Relaxed structures: LiCuGa2Se4

In LiCuGa2Se4, a fraction x of the Se atoms was replaced by S. Every composition used one cell of 8 atoms with 4 of these sites, and the atoms and the lattice relaxed.

LiCuGa2Se4 (I-42m), relaxed in LDA (GPAW):
{"group": "I-42m", "cell": {"a": 5.49, "c": 11.37}, "sites": [["Cu", "2b", 0, 0, 0.5], ["Ga", "4d", 0, 0.5, 0.25], ["Li", "2a", 0, 0, 0], ["Se", "8i", 0.2446, 0.2446, 0.6227]]}

LiCuGa2Se4 (I-42m), relaxed in r2SCAN+D3(BJ)-ATM (our DFT code):
{"group": "I-42m", "cell": {"a": 5.516, "c": 11.558}, "sites": [["Cu", "2b", 0, 0, 0.5], ["Ga", "4d", 0, 0.5, 0.25], ["Li", "2a", 0, 0, 0], ["Se", "8i", 0.2455, 0.2455, 0.6251]]}

LiCuGa2Se3S (Cm), relaxed in PBEsol (our DFT code):
{"group": "Cm", "cell": {"a": 7.754, "b": 7.661, "c": 6.843, "beta": 123.84}, "sites": [["Cu", "2a", 0.491, 0, 0.0096], ["Ga", "4b", 0.4961, 0.2456, 0.494], ["Li", "2a", 0.0231, 0, 0.01], ["S", "2a", 0.3867, 0, 0.2563], ["Se", "2a", 0.3632, 0.5, 0.2366], ["Se", "4b", 0.3719, 0.2454, 0.7498]]}

LiCuGa2Se3S (Cm), relaxed in r2SCAN (our DFT code):
{"group": "Cm", "cell": {"a": 7.772, "b": 7.685, "c": 6.902, "beta": 123.73}, "sites": [["Cu", "2a", 0.4907, 0, 0.01], ["Ga", "4b", 0.4967, 0.2453, 0.4941], ["Li", "2a", 0.021, 0, 0.0089], ["S", "2a", 0.3868, 0, 0.259], ["Se", "2a", 0.3659, 0.5, 0.2412], ["Se", "4b", 0.3711, 0.2456, 0.7464]]}

LiCuGa2Se3S (Cm), relaxed in r2SCAN+D3(BJ)-ATM (our DFT code):
{"group": "Cm", "cell": {"a": 7.738, "b": 7.653, "c": 6.868, "beta": 123.75}, "sites": [["Cu", "2a", 0.4908, 0, 0.01], ["Ga", "4b", 0.4966, 0.2454, 0.4941], ["Li", "2a", 0.0212, 0, 0.0088], ["S", "2a", 0.3858, 0, 0.2583], ["Se", "2a", 0.3661, 0.5, 0.2402], ["Se", "4b", 0.3715, 0.2461, 0.7473]]}

LiCuGa2Se2S2 (C2), relaxed in HSE06 (our DFT code):
{"group": "C2", "cell": {"a": 12.588, "b": 5.393, "c": 5.396, "beta": 114.65}, "sites": [["Cu", "2b", 0, 0.4724, 0.5], ["Ga", "4c", 0.25, 0.9989, 0.7407], ["Li", "2a", 0, 0.0337, 0], ["S", "4c", 0.1321, 0.2525, 0.3889], ["Se", "4c", 0.1232, 0.7455, 0.8731]]}

LiCuGa2Se2S2 (C2), relaxed in PBEsol (our DFT code):
{"group": "C2", "cell": {"a": 12.377, "b": 5.371, "c": 5.372, "beta": 114.76}, "sites": [["Cu", "2b", 0, 0.4716, 0.5], ["Ga", "4c", 0.25, 0.9982, 0.7412], ["Li", "2a", 0, 0.0374, 0], ["S", "4c", 0.1295, 0.2544, 0.3901], ["Se", "4c", 0.1197, 0.7429, 0.8687]]}

LiCuGa2Se2S2 (C2), relaxed in r2SCAN (our DFT code):
{"group": "C2", "cell": {"a": 12.492, "b": 5.387, "c": 5.39, "beta": 114.76}, "sites": [["Cu", "2b", 0, 0.4708, 0.5], ["Ga", "4c", 0.25, 0.4992, 0.2592], ["Li", "2a", 0, 0.0341, 0], ["S", "4c", 0.1308, 0.2544, 0.3897], ["Se", "4c", 0.1218, 0.7439, 0.8702]]}

LiCuGa2Se2S2 (C2), relaxed in LDA (GPAW):
{"group": "C2", "cell": {"a": 12.264, "b": 5.342, "c": 5.344, "beta": 114.9}, "sites": [["Cu", "2b", 0, 0.4729, 0.5], ["Ga", "4c", 0.25, 0.4981, 0.2578], ["Li", "2a", 0, 0.0359, 0], ["S", "4c", 0.128, 0.2543, 0.3884], ["Se", "4c", 0.1186, 0.7432, 0.8678]]}

LiCuGa2Se2S2 (C2), relaxed in r2SCAN+D3(BJ)-ATM (our DFT code):
{"group": "C2", "cell": {"a": 12.432, "b": 5.364, "c": 5.367, "beta": 114.78}, "sites": [["Cu", "2b", 0, 0.4709, 0.5], ["Ga", "4c", 0.25, 0.499, 0.259], ["Li", "2a", 0, 0.0345, 0], ["S", "4c", 0.1304, 0.2538, 0.3888], ["Se", "4c", 0.1213, 0.7445, 0.8704]]}

LiCuGa2SeS3 (Cm), relaxed in PBEsol (our DFT code):
{"group": "Cm", "cell": {"a": 7.447, "b": 7.545, "c": 6.646, "beta": 123.36}, "sites": [["Cu", "2a", 0.481, 0, 0.9909], ["Ga", "4b", 0.002, 0.2543, 0.506], ["Li", "2a", 0.014, 0, 0.9893], ["S", "2a", 0.3879, 0, 0.2622], ["S", "4b", 0.3725, 0.2428, 0.7517], ["Se", "2a", 0.3681, 0.5, 0.2423]]}

LiCuGa2SeS3 (Cm), relaxed in r2SCAN (our DFT code):
{"group": "Cm", "cell": {"a": 7.476, "b": 7.565, "c": 6.701, "beta": 123.3}, "sites": [["Cu", "2a", 0.4806, 0, 0.9907], ["Ga", "4b", 0.0024, 0.2545, 0.5059], ["Li", "2a", 0.0129, 0, 0.9906], ["S", "2a", 0.3883, 0, 0.2645], ["S", "4b", 0.3716, 0.2437, 0.7481], ["Se", "2a", 0.3701, 0.5, 0.2463]]}

LiCuGa2SeS3 (Cm), relaxed in r2SCAN+D3(BJ)-ATM (our DFT code):
{"group": "Cm", "cell": {"a": 7.445, "b": 7.534, "c": 6.669, "beta": 123.33}, "sites": [["Cu", "2a", 0.4807, 0, 0.9907], ["Ga", "4b", 0.0023, 0.2544, 0.5059], ["Li", "2a", 0.013, 0, 0.9905], ["S", "2a", 0.3875, 0, 0.2638], ["S", "4b", 0.372, 0.2443, 0.749], ["Se", "2a", 0.3702, 0.5, 0.2453]]}

LiCuGa2S4 (I-42m), relaxed in HSE06 (our DFT code):
{"group": "I-42m", "cell": {"a": 5.254, "c": 11.169}, "sites": [["Cu", "2b", 0, 0, 0.5], ["Ga", "4d", 0, 0.5, 0.25], ["Li", "2a", 0, 0, 0], ["S", "8i", 0.2463, 0.2463, 0.6288]]}

LiCuGa2S4 (I-42m), relaxed in PBEsol (our DFT code):
{"group": "I-42m", "cell": {"a": 5.23, "c": 10.969}, "sites": [["Cu", "2b", 0, 0, 0.5], ["Ga", "4d", 0, 0.5, 0.25], ["Li", "2a", 0, 0, 0], ["S", "8i", 0.2437, 0.2437, 0.6258]]}

LiCuGa2S4 (I-42m), relaxed in r2SCAN (our DFT code):
{"group": "I-42m", "cell": {"a": 5.247, "c": 11.065}, "sites": [["Cu", "2b", 0, 0, 0.5], ["Ga", "4d", 0, 0.5, 0.25], ["Li", "2a", 0, 0, 0], ["S", "8i", 0.2444, 0.2444, 0.6274]]}

LiCuGa2S4 (I-42m), relaxed in LDA (GPAW):
{"group": "I-42m", "cell": {"a": 5.211, "c": 10.863}, "sites": [["Cu", "2b", 0, 0, 0.5], ["Ga", "4d", 0, 0.5, 0.25], ["Li", "2a", 0, 0, 0], ["S", "8i", 0.2438, 0.2438, 0.6242]]}

LiCuGa2S4 (I-42m), relaxed in r2SCAN+D3(BJ)-ATM (our DFT code):
{"group": "I-42m", "cell": {"a": 5.226, "c": 11.009}, "sites": [["Cu", "2b", 0, 0, 0.5], ["Ga", "4d", 0, 0.5, 0.25], ["Li", "2a", 0, 0, 0], ["S", "8i", 0.245, 0.245, 0.6269]]}
